HfZrNb2N4 (C2/m)

The starting structure is that of HfN (Fm-3m), with 1/2 of the Hf replaced by Nb and 1/4 of the Hf replaced by Zr in one ordered arrangement.

How was it computed?
The geometry is from r2SCAN (our DFT code, 500 eV cutoff) under symmetry constraints. Values from PBEsol (our DFT code), the machine-learned potential PET-OMat-S and the hybrid HSE06 (our DFT code) follow a separate relaxation.

Computing times, on virtual CPUs of a shared AMD EPYC server
Method | k-points | One run
r2SCAN (our DFT code) | 12×12×7 | 58 s on 2 CPUs
r2SCAN (VASP) | 12×12×7 | not given
PBEsol (our DFT code) | 12×12×7 | 65 s on 2 CPUs
TASK (VASP) | 12×12×7 | not given
r2SCAN+D3(BJ)+SOC (our DFT code) | 12×12×7 | 90 s on 4 CPUs
HSE06 (our DFT code) | 11×11×7 | 48 s on 8 CPUs
PET-OMat-S | n/a | under 1 s on 1 CPU
PBEsol+DMFT (w2dynamics) | 12×12×6 | not given
One run is the wall time to compute the 8-atom cell from scratch, at fixed geometry with those k-points, plus any analysis of its bands, orbitals and charges, which differs between methods. DMFT's k-points and times are for primitive cells, which can have fewer atoms, and one run covers its bands and all the iterations of its loop.

HSE06 tends to make a metal's bands too wide and its moments too large, so a GGA is often nearer to measurement. The density of states is a broadened average over interpolated bands, and can be 20% or more from the value at the Fermi level itself.

Where are the atoms?
The crystal is monoclinic, C2/m (No. 12), with a = 10.521 Å, b = 3.175 Å, c = 5.496 Å, β = 99.2°. Its sites are N 4i (0.1182, 0, 0.862), 4i (0.3726, 0, 0.619); Zr 2b (0, 1/2, 0); Nb 4i (0.2486, 0, 0.221); Hf 2c (0, 0, 1/2).

What is known of its stability?
At 0 K, PBEsol finds no imaginary vibration at the zone centre.

What does the calculation predict?
Property | r2SCAN | PBEsol | PET-OMat-S | HSE06
Formation energy (eV/atom) | −1.556 | −1.562 | −1.413 | −1.473
Bulk modulus (GPa) | n/a | 296 | 263 | n/a
Density of states within 0.4 eV of E_F (states/eV per atom) | 0.26 | 0.29 | n/a | 0.20
Shear modulus (GPa) | n/a | 166 | 128 | n/a